Relaxed structures: Ag3PSe4

In Ag3PSe4, one P atom in 4 was replaced by Ni, Te or Au. All runs used one cell of 32 atoms, in which the atoms and the lattice relaxed.

Ag3PSe4 (Pmn21), relaxed in r2SCAN+rVV10:
{"group": "Pmn2_1", "cell": {"a": 7.87, "b": 7.319, "c": 6.597}, "sites": [["Ag", "2a", 0, 0.1623, 0.0564], ["Ag", "4b", 0.2002, 0.2764, 0.4303], ["P", "2a", 0, 0.795, 0.46], ["Se", "2a", 0, 0.0594, 0.6281], ["Se", "2a", 0, 0.8102, 0.1233], ["Se", "4b", 0.227, 0.6327, 0.5545]]}

Ni substituting for P in Ag3PSe4 (Pmn21), 1 in 4, relaxed in r2SCAN:
32
Lattice="0 7.256 6.7714 0 -7.1345 6.6375 7.9038 0.0607 6.7045" pbc="T T T"
Se 0 -0.499 2.282
Ni 0 1.137 3.825
Ag 1.511 -1.804 3.868
Se 0 -5.911 5.817
Se 3.924 0.628 5.882
Se 0 1.935 5.951
Ag 0 -0.624 6.2
Se 2.303 4.584 6.222
Se 2.026 -2.425 6.363
Ag 0 5.83 6.42
P 3.918 -1.361 6.912
Ag 2.276 -5.157 7.184
Ag 2.293 2.006 7.324
Ag 5.628 2.038 7.251
Se 3.999 -1.326 9.15
Se 0 -0.388 9.221
Se 3.905 5.869 9.217
Ag 3.967 -5.934 9.657
Se 1.704 -4.678 9.654
Se 6.125 -4.453 9.714
Ag 3.937 1.261 9.724
Se 6.199 2.517 9.721
Se 1.779 2.742 9.781
Ag 1.628 -2.099 10.319
P 0 1.516 10.375
Ag 6.276 5.096 10.386
Ag 6.393 -1.743 10.572
Se 3.98 0.689 12.587
Se 5.601 4.644 12.926
Se 5.878 -2.364 13.067
P 3.985 -1.3 13.617
Ag 5.611 2.067 14.029

Ni substituting for P in Ag3PSe4 (Pmn21), 1 in 4, relaxed in PBEsol:
32
Lattice="0 7.1493 6.6221 0 -7.0538 6.5169 7.7816 0.0478 6.5695" pbc="T T T"
Se 0 -0.53 2.194
Ag 1.492 -1.792 3.789
Ni 0 1.05 3.772
Se 3.864 0.631 5.71
Se 0 -5.858 5.783
Se 0 1.901 5.866
Ag 0 -0.639 6.054
Se 2.244 4.471 6.079
Ag 0 5.73 6.197
Se 1.968 -2.423 6.259
P 3.868 -1.344 6.793
Ag 2.267 -5.077 7.03
Ag 5.515 2.024 7.083
Ag 2.295 1.985 7.178
Se 0 -0.404 8.951
Se 3.925 -1.325 9.051
Se 3.857 5.777 9.103
Ag 3.885 -5.857 9.454
Se 1.652 -4.634 9.471
Se 5.994 -4.384 9.548
Ag 3.897 1.244 9.507
Se 6.13 2.467 9.524
Se 1.787 2.718 9.601
Ag 1.55 -2.081 10.117
P 0 1.479 10.172
Ag 6.231 5.02 10.17
Ag 6.29 -1.745 10.359
Se 3.918 0.679 12.279
Se 5.538 4.518 12.648
Se 5.814 -2.375 12.829
P 3.914 -1.296 13.363
Ag 5.487 2.032 13.747

Ni substituting for P in Ag3PSe4 (Pmn21), 1 in 4, relaxed in r2SCAN+rVV10:
32
Lattice="0 7.2072 6.6911 0 -7.0954 6.5682 7.8294 0.0559 6.6296" pbc="T T T"
Se 0 -0.497 2.211
Ag 1.49 -1.766 3.835
Ni 0 1.11 3.778
Se 0 -5.911 5.777
Se 3.879 0.595 5.789
Se 0 1.966 5.879
Ag 0 -0.581 6.131
Se 2.305 4.504 6.138
Se 1.965 -2.428 6.321
Ag 0 5.735 6.28
P 3.868 -1.378 6.846
Ag 2.279 -5.131 7.096
Ag 5.55 2.02 7.157
Ag 2.283 1.965 7.258
Se 3.95 -1.335 9.082
Se 0 -0.346 9.067
Se 3.879 5.816 9.144
Ag 3.926 -5.902 9.553
Se 1.681 -4.641 9.55
Se 6.05 -4.391 9.629
Ag 3.903 1.249 9.614
Se 6.148 2.51 9.612
Se 1.779 2.76 9.69
Ag 1.556 -2.07 10.21
P 0 1.533 10.266
Ag 6.274 5.081 10.271
Ag 6.34 -1.711 10.465
Se 3.951 0.651 12.419
Se 5.524 4.56 12.768
Se 5.864 -2.373 12.95
P 3.961 -1.322 13.476
Ag 5.547 2.021 13.888

Te substituting for P in Ag3PSe4 (Pmn21), 1 in 4, relaxed in r2SCAN:
32
Lattice="0 7.1233 6.968 0 -6.951 6.7835 8.1986 0.0862 6.8757" pbc="T T T"
Se 0 -1.025 2.09
Ag 1.913 -1.911 3.612
Te 0 1.071 3.716
Se 0 2.422 6.168
Se 1.96 -1.962 6.252
Se 4.145 0.929 6.307
Ag 0 5.231 6.491
Ag 1.848 -4.548 7.012
P 3.944 -1.153 7.027
Ag 0 -0.183 6.974
Ag 2.107 1.911 7.621
Se 3.938 -1.356 9.26
Se 4.26 5.682 9.352
Se 1.973 -4.493 9.637
Se 0 -0.556 9.634
Se 6.226 2.544 9.729
Se 6.324 -4.55 10.044
Se 1.875 2.487 10.136
Ag 4.008 -6.054 10.38
Ag 6.285 -1.825 10.488
Ag 4.19 0.983 10.472
P 0 1.42 10.698
Ag 1.754 -2.038 10.814
Ag 6.444 5 10.906
Se 0 1.024 12.891
Se 6.238 -1.876 13.128
Se 2.684 -2.469 13.193
Se 4.053 1.015 13.183
Se 5.515 4.568 13.285
Ag 6.35 -4.462 13.888
P 4.255 -1.066 13.903
Ag 6.092 1.997 14.497

Te substituting for P in Ag3PSe4 (Pmn21), 1 in 4, relaxed in PBEsol:
32
Lattice="0 7.0045 6.8949 0 -6.8012 6.6778 8.0808 0.1016 6.7863" pbc="T T T"
Se 0 -1.095 2.035
Ag 1.943 -1.827 3.548
Te 0 0.964 3.682
Se 0 -5.935 5.884
Se 1.912 -1.915 6.139
Se 0 2.419 6.063
Se 4.065 1.005 6.205
Ag 0 5.195 6.381
Ag 1.867 -4.447 6.915
P 3.895 -1.089 6.934
Ag 0 -0.179 6.864
Ag 2.037 1.883 7.54
Se 3.826 -1.325 9.18
Se 4.254 5.578 9.289
Se 1.964 -4.389 9.493
Se 0 -0.522 9.485
Se 6.117 2.514 9.601
Se 6.18 -4.409 9.901
Se 1.901 2.494 10.009
Ag 3.944 -5.922 10.228
Ag 6.138 -1.726 10.334
Ag 4.137 0.981 10.337
P 0 1.452 10.573
Ag 1.664 -2.028 10.682
Ag 6.416 4.875 10.791
Se 6.169 -1.813 12.926
Se 2.604 -2.417 13.036
Se 4.016 1.107 12.991
Se 5.477 4.486 13.144
Ag 6.214 -4.345 13.701
P 4.186 -0.987 13.72
Ag 6.044 1.984 14.327

Te substituting for P in Ag3PSe4 (Pmn21), 1 in 4, relaxed in r2SCAN+rVV10:
32
Lattice="0 7.088 6.9413 0 -6.8853 6.7256 8.1067 0.1013 6.8334" pbc="T T T"
Se 0 -1.006 2.037
Ag 1.899 -1.841 3.589
Te 0 1.047 3.708
Se 0 2.424 6.131
Se 1.908 -1.936 6.204
Se 4.107 0.941 6.253
Ag 0 5.194 6.446
Ag 0 -0.151 6.915
Ag 1.818 -4.502 6.969
P 3.893 -1.133 6.975
Ag 2.094 1.898 7.61
Se 3.871 -1.351 9.204
Se 4.236 5.635 9.312
Se 1.961 -4.431 9.574
Se 0 -0.498 9.551
Se 6.145 2.555 9.682
Se 6.236 -4.453 9.989
Se 1.871 2.534 10.097
Ag 3.979 -6.003 10.276
Ag 6.208 -1.739 10.423
Ag 4.128 0.984 10.384
P 0 1.459 10.644
Ag 1.691 -2.003 10.755
Ag 6.415 4.984 10.863
Se 0 1.021 12.827
Se 6.199 -1.835 13.038
Se 2.671 -2.457 13.1
Se 4 1.043 13.086
Se 5.436 4.53 13.208
Ag 6.288 -4.4 13.802
P 4.214 -1.032 13.809
Ag 6.012 1.999 14.443

Te substituting for P in Ag3PSe4 (Pmn21), 1 in 4, relaxed in HSE06:
32
Lattice="0 7.1748 7.0045 0 -7.0044 6.8222 8.2622 0.0852 6.9134" pbc="T T T"
Se 0 -0.955 2.205
Ag 1.877 -2.017 3.668
Te 0 1.168 3.731
Se 0 2.399 6.204
Se 2.038 -1.994 6.329
Se 4.162 0.908 6.336
Ag 0 5.33 6.615
Ag 1.922 -4.622 7.031
Ag 0 -0.229 7.048
P 4.007 -1.171 7.066
Ag 2.145 1.967 7.628
Se 4.055 -1.342 9.287
Se 4.207 5.748 9.379
Se 1.978 -4.525 9.681
Se 0 -0.586 9.735
Se 6.284 2.564 9.773
Se 6.402 -4.628 10.075
Se 1.86 2.462 10.166
Ag 4.047 -6.085 10.442
Ag 4.215 1.005 10.533
Ag 6.385 -1.932 10.581
P 0 1.394 10.748
Ag 1.895 -2.036 10.792
Ag 6.368 5.053 10.883
Se 0 1.07 12.946
Se 6.224 -1.908 13.242
Se 4.101 0.994 13.249
Se 2.647 -2.442 13.258
Se 5.615 4.647 13.349
Ag 6.341 -4.537 13.944
P 4.255 -1.086 13.979
Ag 6.117 2.052 14.541

Au substituting for P in Ag3PSe4 (Pmn21), 1 in 4, relaxed in r2SCAN:
32
Lattice="0 6.9396 6.8788 0 -6.8869 6.8096 8.2123 0.0263 6.8442" pbc="T T T"
Se 0 -0.944 2.1
Au 0 0.911 3.697
Ag 1.571 -1.723 3.943
Se 0 2.198 5.835
Se 0 -5.875 5.932
Ag 0 5.222 6.224
Se 4.099 0.846 6.268
Se 2.02 -2.091 6.456
Ag 0 -0.24 6.837
P 4.04 -1.228 7.04
Ag 2.024 -4.712 7.219
Ag 2.023 1.908 7.474
Se 4.211 -1.456 9.268
Se 4.001 5.457 9.302
Se 0 -0.633 9.553
Se 2.076 -4.658 9.789
Se 6.136 2.255 9.824
Se 6.383 -4.433 9.962
Se 1.829 2.48 9.997
Ag 4.263 -5.987 10.336
Ag 3.949 0.926 10.371
Ag 1.921 -2.107 10.486
Ag 6.291 4.806 10.52
P 0 1.343 10.609
Ag 6.642 -1.697 10.787
Se 2.611 -2.515 13.019
Se 4.113 0.873 13.112
Se 5.601 4.398 13.054
Se 6.192 -2.064 13.3
P 4.172 -1.201 13.884
Ag 6.189 -4.685 14.063
Ag 6.189 1.934 14.318

Au substituting for P in Ag3PSe4 (Pmn21), 1 in 4, relaxed in PBEsol:
32
Lattice="0 6.7407 6.7632 0 -6.7466 6.7528 8.1291 -0.003 6.758" pbc="T T T"
Se 0 -1.026 1.999
Au 0 0.805 3.612
Ag 1.532 -1.717 3.883
Se 0 2.164 5.704
Se 0 -5.756 5.943
Ag 0 5.06 5.978
Se 4.021 0.891 6.206
Se 1.972 -2.064 6.37
Ag 0 -0.268 6.699
P 3.999 -1.198 6.966
Ag 2.012 -4.599 7.137
Ag 1.916 1.841 7.4
Se 4.185 -1.502 9.197
Se 3.944 5.242 9.202
Se 0 -0.695 9.39
Se 2.063 -4.579 9.676
Se 6.066 2.165 9.681
Se 6.263 -4.367 9.881
Se 1.866 2.377 9.886
Ag 4.185 -5.917 10.304
Ag 3.944 0.826 10.309
Ag 1.918 -2.048 10.388
Ag 6.211 4.695 10.393
P 0 1.268 10.489
Ag 6.597 -1.72 10.641
Se 2.568 -2.545 12.858
Se 5.561 4.199 12.863
Se 4.108 0.888 12.964
Se 6.158 -2.067 13.128
P 4.13 -1.201 13.724
Ag 6.117 -4.602 13.895
Ag 6.213 1.838 14.158

Au substituting for P in Ag3PSe4 (Pmn21), 1 in 4, relaxed in r2SCAN+rVV10:
32
Lattice="0 6.8365 6.8293 0 -6.8005 6.7766 8.1607 0.018 6.803" pbc="T T T"
Se 0 -0.966 2.029
Au 0 0.877 3.64
Ag 1.537 -1.669 3.932
Se 0 2.196 5.76
Se 0 -5.843 5.925
Ag 0 5.078 6.086
Se 4.044 0.854 6.242
Se 1.971 -2.075 6.432
Ag 0 -0.226 6.756
P 3.995 -1.221 7.002
Ag 2.011 -4.67 7.185
Ag 1.965 1.892 7.464
Se 4.201 -1.489 9.219
Se 3.96 5.329 9.245
Se 0 -0.614 9.458
Se 2.079 -4.603 9.742
Se 6.081 2.216 9.769
Se 6.324 -4.355 9.945
Se 1.837 2.464 9.972
Ag 4.247 -5.953 10.306
Ag 3.914 0.866 10.332
Ag 1.9 -2.044 10.429
Ag 6.261 4.775 10.455
P 0 1.333 10.565
Ag 6.624 -1.651 10.735
Se 2.636 -2.526 12.915
Se 5.524 4.293 12.941
Se 4.117 0.872 13.045
Se 6.19 -2.057 13.235
P 4.166 -1.203 13.805
Ag 6.15 -4.652 13.988
Ag 6.196 1.91 14.267

Au substituting for P in Ag3PSe4 (Pmn21), 1 in 4, relaxed in HSE06:
32
Lattice="0 7.1024 6.9463 0 -6.9835 6.8109 8.2058 0.0594 6.8786" pbc="T T T"
Se 0 -0.94 2.243
Au 0 0.951 3.736
Ag 1.666 -1.847 3.939
Se 0 -5.854 5.89
Se 0 2.186 5.869
Se 4.155 0.835 6.27
Se 2.09 -2.103 6.483
Ag 0 5.579 6.492
Ag 0 -0.224 6.949
P 4.086 -1.226 7.058
Ag 2.046 -4.739 7.238
Ag 2.115 1.985 7.438
Se 4.207 -1.389 9.285
Se 3.999 5.654 9.353
Se 0 -0.602 9.651
Se 2.027 -4.706 9.829
Se 6.399 -4.511 9.914
Se 6.179 2.337 9.897
Se 1.807 2.532 9.982
Ag 4.259 -6.032 10.322
Ag 3.947 1.011 10.389
Ag 1.957 -2.132 10.532
P 0 1.398 10.627
Ag 6.248 4.911 10.6
Ag 6.54 -1.788 10.817
Se 2.507 -2.454 13.12
Se 4.051 0.894 13.148
Se 5.699 4.589 13.188
Se 6.116 -2.043 13.361
P 4.12 -1.166 13.936
Ag 6.16 -4.679 14.117
Ag 6.091 2.044 14.317
